Crystal record: MgCdHg2Se4 (Cm)

This crystal was modelled from MgCdHg2Te4 (Cm; itself made from CdZnSe2 by substitution) by replacing Te by Se.

Our DFT code relaxed the cell in r2SCAN, with our DFT code's soft PAW datasets, plane waves to 500 eV, Gaussian smearing of 0.02 eV. That geometry also served for the hybrid HSE06 (VASP). A copy was also relaxed with PBEsol (our DFT code).

Computing times, on virtual CPUs of a shared Intel Xeon server
Method | k-points | One run
r2SCAN (our DFT code) | 6×6×4 | 3.7 min on 1 CPU
r2SCAN (VASP) | 6×6×4 | not given
PBEsol (our DFT code) | 6×6×4 | 2.3 min on 1 CPU
SCAN (VASP) | 6×6×4 | not given
MGGAC (VASP) | 6×6×4 | not given
M06-HF (VASP) | 3×3×2 | not given
HSE06 (VASP) | 3×3×2 | not given
One run is the wall time to compute the 8-atom cell from scratch, at fixed geometry with those k-points, plus any analysis of its bands, orbitals and charges, which differs between methods.

Spin-orbit coupling is left out of the properties listed below, though the crystal holds Hg.

The crystal is monoclinic (Cm). Its primitive cell in extended XYZ format, in Å:
8
Lattice="7.1382 -2.1675 -0.0141 7.1382 2.1675 -0.0141 -1.306 0 7.3753" pbc="T T T"
Mg 0.03 0 0.015
Cd 6.51 0 3.672
Se 3.887 0 3.214
Se 7.721 0 1.301
Se 10.458 0 6.907
Se -0.048 0 5.115
Hg 10.353 0 1.798
Hg 2.591 0 5.544

At 0 K, r2SCAN finds no imaginary vibration at the zone centre.

Property | Method and value
Band gap (eV) | r2SCAN gives 0.39, HSE06 gives 0.87, PBEsol gives 0.00
Formation energy (eV/atom) | r2SCAN gives −0.676, PBEsol gives −0.541
Volume per atom (Å³) | r2SCAN gives 28.52, PBEsol gives 27.98
Bulk modulus (GPa) | PBEsol gives 50
Harmonic-mean electron mass (m_e) | r2SCAN gives 0.047
Harmonic-mean hole mass (m_e) | r2SCAN gives 0.13

In r2SCAN the gap is direct; the valence edge is mainly Se p; the conduction edge is mainly Hg s and Se s. M06-HF typically makes a semiconductor's gap 4.5 eV too wide. The hybrid M06-HF in the program VASP disagrees on the band gap, giving 5.57 eV. MGGAC in the program VASP disagrees on the band gap, giving 1.15 eV.